Computed properties of Cd6RuPtC2 (P4/mmm)

This crystal was derived from Mn6RuPtN2 (P4/mmm; itself made from Mn3IrN by substitution) by replacing N by C, then replacing Mn by Cd.

Method
We optimised the atoms and lattice with plane-wave PBEsol in VASP, keeping the symmetry. We then ran r2SCAN (VASP) on the result. For comparison we relaxed it with the machine-learned potential MACE-MPA-0.

Computing times, on virtual CPUs of a shared server
Method | k-points | One run
PBEsol (VASP) | 9×9×4 | 1.7 min on 16 CPUs
r2SCAN (VASP) | 9×9×4 | 8.1 min on 12 CPUs
MACE-MPA-0 | n/a | under 1 s on 1 CPU
One run is the wall time to compute the 10-atom cell from scratch, at fixed geometry with those k-points, plus any analysis of its bands, orbitals and charges, which differs between methods.

A machine-learned potential finds that this structure, once disturbed, distorts and gains at least 410 meV per atom. The density of states is a broadened average over interpolated bands, and can be 20% or more from the value at the Fermi level itself. The formation energy's elemental references include diamond-cubic C. The spins were started parallel, and another order may lie lower.

Structure
The crystal is tetragonal (P4/mmm). Its primitive cell in JSON:
{"lattice_angstrom": [[-4.3898, 0.0, 0.0], [0.0, -4.3898, 0.0], [0.0, 0.0, 8.8483]], "species": ["C", "C", "Cd", "Cd", "Cd", "Cd", "Cd", "Cd", "Ru", "Pt"], "fractional": [[0.5, 0.5, 0.2492], [0.5, 0.5, 0.7508], [0.5, 0.5, 0.0], [0.5, 0.0, 0.2481], [0.0, 0.5, 0.2481], [0.5, 0.5, 0.5], [0.5, 0.0, 0.7519], [0.0, 0.5, 0.7519], [0.0, 0.0, 0.0], [0.0, 0.0, 0.5]]}

Properties
Property | PBEsol | MACE-MPA-0 | r2SCAN
Formation energy (eV/atom) | 0.982 | 0.921 | n/a
Spin moment per atom (μB) | 0.10 | n/a | 0.17
Volume per atom (Å³) | 17.05 | 18.00 | n/a
Density of states at E_F (states/eV per atom) | 0.67 | n/a | 0.43

It has no band gap in PBEsol.

Stability
At 0 K, MACE-MPA-0 finds it unstable, with imaginary vibration at the zone centre (down to 37i cm⁻¹). In PBEsol it is unstable against its elements.